Relaxed structures: ZrTi3N4

In ZrTi3N4, every Ti atom was replaced by V, Nb or Hf. Each began in the structure of ZrTi3N4, and the atoms and the lattice relaxed within its symmetry.

ZrTi3N4 (I4/mmm), relaxed in r2SCAN+SOC:
{"group": "I4/mmm", "cell": {"a": 4.349, "c": 8.645}, "sites": [["N", "4c", 0, 0.5, 0], ["N", "4e", 0, 0, 0.2563], ["Ti", "2b", 0, 0, 0.5], ["Ti", "4d", 0, 0.5, 0.25], ["Zr", "2a", 0, 0, 0]]}

ZrV3N4 (I4/mmm), unstable to distortion according to a learned potential, relaxed in PBEsol:
{"group": "I4/mmm", "cell": {"a": 4.24, "c": 8.365}, "sites": [["N", "4c", 0, 0.5, 0], ["N", "4e", 0, 0, 0.2597], ["V", "2b", 0, 0, 0.5], ["V", "4d", 0, 0.5, 0.25], ["Zr", "2a", 0, 0, 0]]}

ZrV3N4 (I4/mmm), unstable to distortion according to a learned potential, relaxed in r2SCAN+SOC:
{"group": "I4/mmm", "cell": {"a": 4.27, "c": 8.427}, "sites": [["N", "4c", 0, 0.5, 0], ["N", "4e", 0, 0, 0.2594], ["V", "2b", 0, 0, 0.5], ["V", "4d", 0, 0.5, 0.25], ["Zr", "2a", 0, 0, 0]]}

ZrNb3N4 (I4/mmm), unstable to distortion according to a learned potential, relaxed in PBEsol:
{"group": "I4/mmm", "cell": {"a": 4.424, "c": 8.834}, "sites": [["N", "4c", 0, 0.5, 0], ["N", "4e", 0, 0, 0.2521], ["Nb", "2b", 0, 0, 0.5], ["Nb", "4d", 0, 0.5, 0.25], ["Zr", "2a", 0, 0, 0]]}

ZrNb3N4 (I4/mmm), unstable to distortion according to a learned potential, relaxed in r2SCAN+SOC:
{"group": "I4/mmm", "cell": {"a": 4.456, "c": 8.899}, "sites": [["N", "4c", 0, 0.5, 0], ["N", "4e", 0, 0, 0.2517], ["Nb", "2b", 0, 0, 0.5], ["Nb", "4d", 0, 0.5, 0.25], ["Zr", "2a", 0, 0, 0]]}

ZrHf3N4 (I4/mmm), relaxed in r2SCAN:
{"group": "I4/mmm", "cell": {"a": 4.542, "c": 9.077}, "sites": [["Hf", "2b", 0, 0, 0.5], ["Hf", "4d", 0, 0.5, 0.25], ["N", "4c", 0, 0.5, 0], ["N", "4e", 0, 0, 0.2539], ["Zr", "2a", 0, 0, 0]]}

ZrHf3N4 (I4/mmm), relaxed in PBEsol:
{"group": "I4/mmm", "cell": {"a": 4.516, "c": 9.025}, "sites": [["Hf", "2b", 0, 0, 0.5], ["Hf", "4d", 0, 0.5, 0.25], ["N", "4c", 0, 0.5, 0], ["N", "4e", 0, 0, 0.2531], ["Zr", "2a", 0, 0, 0]]}

ZrHf3N4 (I4/mmm), relaxed in r2SCAN+SOC:
{"group": "I4/mmm", "cell": {"a": 4.541, "c": 9.073}, "sites": [["Hf", "2b", 0, 0, 0.5], ["Hf", "4d", 0, 0.5, 0.25], ["N", "4c", 0, 0.5, 0], ["N", "4e", 0, 0, 0.2539], ["Zr", "2a", 0, 0, 0]]}

ZrHf3N4 (I4/mmm), held on the lattice of ZrTi3N4, relaxed in r2SCAN:
{"group": "I4/mmm", "cell": {"a": 4.349, "c": 8.643}, "sites": [["Hf", "2b", 0, 0, 0.5], ["Hf", "4d", 0, 0.5, 0.25], ["N", "4c", 0, 0.5, 0], ["N", "4e", 0, 0, 0.2527], ["Zr", "2a", 0, 0, 0]]}

ZrHf3N4 (I4/mmm), held on the lattice of ZrTi3N4, relaxed in PBEsol:
{"group": "I4/mmm", "cell": {"a": 4.319, "c": 8.584}, "sites": [["Hf", "2b", 0, 0, 0.5], ["Hf", "4d", 0, 0.5, 0.25], ["N", "4c", 0, 0.5, 0], ["N", "4e", 0, 0, 0.2523], ["Zr", "2a", 0, 0, 0]]}

ZrHf3N4 (I4/mmm), held on the lattice of ZrTi3N4, relaxed in r2SCAN+SOC:
{"group": "I4/mmm", "cell": {"a": 4.348, "c": 8.646}, "sites": [["Hf", "2b", 0, 0, 0.5], ["Hf", "4d", 0, 0.5, 0.25], ["N", "4c", 0, 0.5, 0], ["N", "4e", 0, 0, 0.2528], ["Zr", "2a", 0, 0, 0]]}
